Monoclinic Li2YAsO4 from first principles

This crystal was derived from Na2YBiO4 (P2/m) by replacing Bi by As, then replacing Na by Li.

We optimised the atoms and lattice with plane-wave r2SCAN in VASP, keeping the symmetry. We then ran the hybrid HSE06 (VASP) on the result. For comparison we relaxed it with PBEsol (VASP).

Computing times, on virtual CPUs of a shared AMD EPYC server
Method | k-points | One run
r2SCAN (VASP) | 7×12×7 | 4.5 min on 2 CPUs
PBEsol (VASP) | 7×12×7 | 4.2 min on 1 CPU
LAK (VASP) | 7×12×7 | 3.8 min on 4 CPUs
SCAN+rVV10 (VASP) | 7×12×7 | 3 min on 4 CPUs
HSE06 (VASP) | 6×12×6 | 34 min on 16 CPUs
RPA@r2SCAN (VASP) | n/a | 50 min on 16 CPUs
HSE06+BSE (VASP) | 5×8×5 | 16 min on 16 CPUs
One run is the wall time to compute the 8-atom cell from scratch, at fixed geometry with those k-points, plus any analysis of its bands, orbitals and charges, which differs between methods. HSE06 (VASP) takes its exact exchange from every second k-point along each axis. The time of a method with +BSE in its name includes its semilocal bands and screening, but not the run whose gap it borrows. The RPA's time for a cell covers about twenty starts of its program, on the primitive cell and several k-meshes, which count as one run.

A machine-learned potential finds that this structure, once disturbed, distorts and gains at least 142 meV per atom. Optical values are for the mean permittivity over polarisations, from direct transitions, broadened by 0.1 eV or more, and lack excitons, local fields and phonons. They have a k-mesh of their own (10×18×10), which can leave them a few per cent off. For HSE06 they come from the transitions of r2SCAN, all moved by the difference between the direct gaps, which can jump by a few tenths of an eV where that gap changes its k-point or its bands. The onset of absorption is not the band gap. In tests on known crystals, it was typically 23% too low in PBEsol and 8% too low in r2SCAN, but 9% too high with the hybrid HSE06. In tests on transparent crystals, the index at 589 nm was typically 11% too high in PBEsol and 6% too high in r2SCAN, and 3 or 4% off with the hybrid HSE06.

data_Li2YAsO4
_symmetry_space_group_name_H-M 'P2/m'
_symmetry_Int_Tables_number 10
_cell_length_a 5.298
_cell_length_b 3.262
_cell_length_c 5.567
_cell_angle_alpha 90
_cell_angle_beta 109.87
_cell_angle_gamma 90
loop_
_atom_site_label
_atom_site_fract_x
_atom_site_fract_y
_atom_site_fract_z
O1 0.7384 0 0.253
O2 0.2543 0.5 0.2602
Li1 0 0 0
Li2 0 0.5 0.5
Y1 0.5 0.5 0
As1 0.5 0 0.5

At 0 K, the machine-learned potential MACE-MPA-0 finds it unstable, with imaginary vibration at the zone centre (down to 271i cm⁻¹). The RPA's numerical error is about 5 meV per atom in a crystal with a clear gap and 15 in one without, or at times three times that, so it doesn't resolve smaller differences. In RPA@r2SCAN (VASP), at the r2SCAN geometry, this crystal's formation energy from the elements is −2.183 eV/atom.

Property | r2SCAN | HSE06 | PBEsol
Band gap (eV) | 1.75 | 2.41 | 1.52
Formation energy (eV/atom) | −2.202 | n/a | −2.134
Volume per atom (Å³) | 11.31 | n/a | 11.22
Onset of strong absorption (10 per μm), in eV | 3.92 | 4.51 | 3.63
Reflectance at 589 nm (%) | 17.7 | 15.6 | 20.4
Refractive index at 589 nm | 2.46 | 2.31 | 2.65

In r2SCAN the gap is indirect; the valence edge is mainly O p and As s; the conduction edge is mainly As p and O p. Excitons were added by the Bethe-Salpeter equation (HSE06+BSE, in VASP), on r2SCAN bands moved rigidly to the gap of HSE06. The equation's k-mesh and limited bands can put its refractive index 5% off, or 10% near the absorption edge. HSE06's gap is often 1 to 3 eV too narrow in a wide-gap crystal, and about 1 eV in a thin film, which puts the excitons too low by as much, and an index up to 15% too high. In HSE06+BSE, the mean refractive index at 589 nm is 2.48.